Relaxed structures: Pb3S2Se

In Pb3S2Se, every Pb atom was replaced by Cd or Sn. Each began in the structure of Pb3S2Se, and the atoms and the lattice relaxed within its symmetry.

Pb3S2Se (C2/c), relaxed in WC (GPAW):
{"group": "C2/c", "cell": {"a": 7.301, "b": 12.665, "c": 7.305, "beta": 109.51}, "sites": [["Pb", "4d", 0.25, 0.25, 0.5], ["Pb", "8f", 0.2404, 0.0867, 0.0006], ["S", "4e", 0, 0.0844, 0.25], ["S", "4e", 0, 0.2538, 0.75], ["Se", "4e", 0, 0.4196, 0.25]]}

Pb3S2Se (C2/c), relaxed in GAM (VASP):
{"group": "C2/c", "cell": {"a": 7.604, "b": 13.192, "c": 7.605, "beta": 109.47}, "sites": [["Pb", "4d", 0.25, 0.25, 0.5], ["Pb", "8f", 0.2417, 0.087, 0.0056], ["S", "4e", 0, 0.085, 0.25], ["S", "4e", 0, 0.2532, 0.75], ["Se", "4e", 0, 0.4188, 0.25]]}

Pb3S2Se (C2/c), relaxed in LDA (SIESTA):
{"group": "C2/c", "cell": {"a": 7.287, "b": 12.635, "c": 7.289, "beta": 109.51}, "sites": [["Pb", "4d", 0.25, 0.25, 0.5], ["Pb", "8f", 0.2399, 0.0868, 0], ["S", "4e", 0, 0.0843, 0.25], ["S", "4e", 0, 0.2538, 0.75], ["Se", "4e", 0, 0.4198, 0.25]]}

Cd3S2Se (C2/c), relaxed in PBEsol (VASP):
{"group": "C2/c", "cell": {"a": 6.725, "b": 11.633, "c": 6.709, "beta": 109.44}, "sites": [["Cd", "4d", 0.25, 0.25, 0.5], ["Cd", "8f", 0.2371, 0.0874, 0.9993], ["S", "4e", 0, 0.0833, 0.25], ["S", "4e", 0, 0.2497, 0.75], ["Se", "4e", 0, 0.4178, 0.25]]}

Cd3S2Se (C2/c), relaxed in GAM (VASP) (doubtful: this method may have relaxed the cell to another structure than the given one):
{"group": "C2/c", "cell": {"a": 6.985, "b": 12.264, "c": 7.033, "beta": 110.16}, "sites": [["Cd", "4d", 0.25, 0.25, 0.5], ["Cd", "8f", 0.2396, 0.0883, 0.0036], ["S", "4e", 0, 0.1049, 0.25], ["S", "4e", 0, 0.2312, 0.75], ["Se", "4e", 0, 0.4335, 0.25]]}

Sn3S2Se (C2/c), relaxed in PBEsol (VASP):
{"group": "C2/c", "cell": {"a": 7.104, "b": 12.355, "c": 7.121, "beta": 109.59}, "sites": [["S", "4e", 0, 0.0849, 0.25], ["S", "4e", 0, 0.2547, 0.75], ["Se", "4e", 0, 0.42, 0.25], ["Sn", "4d", 0.25, 0.25, 0.5], ["Sn", "8f", 0.2404, 0.0869, 0.0018]]}

Sn3S2Se (C2/c), relaxed in WC (GPAW):
{"group": "C2/c", "cell": {"a": 7.095, "b": 12.345, "c": 7.114, "beta": 109.6}, "sites": [["S", "4e", 0, 0.0851, 0.25], ["S", "4e", 0, 0.255, 0.75], ["Se", "4e", 0, 0.4201, 0.25], ["Sn", "4d", 0.25, 0.25, 0.5], ["Sn", "8f", 0.2404, 0.0869, 0.0019]]}

Sn3S2Se (C2/c), relaxed in GAM (VASP) (doubtful: this method may have relaxed the cell to another structure than the given one):
{"group": "C2/c", "cell": {"a": 7.372, "b": 13.31, "c": 7.601, "beta": 109.1}, "sites": [["S", "4e", 0, 0.1031, 0.25], ["S", "4e", 0, 0.2765, 0.75], ["Se", "4e", 0, 0.4227, 0.25], ["Sn", "4d", 0.25, 0.25, 0.5], ["Sn", "8f", 0.2464, 0.4151, 0.9583]]}

Sn3S2Se (C2/c), relaxed in r2SCAN (VASP):
{"group": "C2/c", "cell": {"a": 7.17, "b": 12.545, "c": 7.206, "beta": 109.68}, "sites": [["S", "4e", 0, 0.0876, 0.25], ["S", "4e", 0, 0.2584, 0.75], ["Se", "4e", 0, 0.4206, 0.25], ["Sn", "4d", 0.25, 0.25, 0.5], ["Sn", "8f", 0.2428, 0.0868, 0.0078]]}

Sn3S2Se (C2/c), relaxed in LDA (SIESTA):
{"group": "C2/c", "cell": {"a": 7.101, "b": 12.335, "c": 7.114, "beta": 109.58}, "sites": [["S", "4e", 0, 0.0845, 0.25], ["S", "4e", 0, 0.2543, 0.75], ["Se", "4e", 0, 0.42, 0.25], ["Sn", "4d", 0.25, 0.25, 0.5], ["Sn", "8f", 0.2395, 0.087, 0.0007]]}

Sn3S2Se (C2/c), held on the lattice of Pb3S2Se, relaxed in PBEsol (VASP):
{"group": "C2/c", "cell": {"a": 7.309, "b": 12.679, "c": 7.313, "beta": 109.51}, "sites": [["S", "4e", 0, 0.0874, 0.25], ["S", "4e", 0, 0.2573, 0.75], ["Se", "4e", 0, 0.42, 0.25], ["Sn", "4d", 0.25, 0.25, 0.5], ["Sn", "8f", 0.2439, 0.087, 0.0099]]}

Sn3S2Se (C2/c), held on the lattice of Pb3S2Se, relaxed in GAM (VASP) (doubtful: this method may have relaxed the cell to another structure than the given one):
{"group": "C2/c", "cell": {"a": 7.602, "b": 13.197, "c": 7.606, "beta": 109.48}, "sites": [["S", "4e", 0, 0.1031, 0.25], ["S", "4e", 0, 0.276, 0.75], ["Se", "4e", 0, 0.4225, 0.25], ["Sn", "4d", 0.25, 0.25, 0.5], ["Sn", "8f", 0.2449, 0.4149, 0.9555]]}

Sn3S2Se (C2/c), held on the lattice of Pb3S2Se, relaxed in r2SCAN (VASP):
{"group": "C2/c", "cell": {"a": 7.397, "b": 12.836, "c": 7.402, "beta": 109.51}, "sites": [["S", "4e", 0, 0.098, 0.25], ["S", "4e", 0, 0.2709, 0.75], ["Se", "4e", 0, 0.4221, 0.25], ["Sn", "4d", 0.25, 0.25, 0.5], ["Sn", "8f", 0.2491, 0.4147, 0.9689]]}
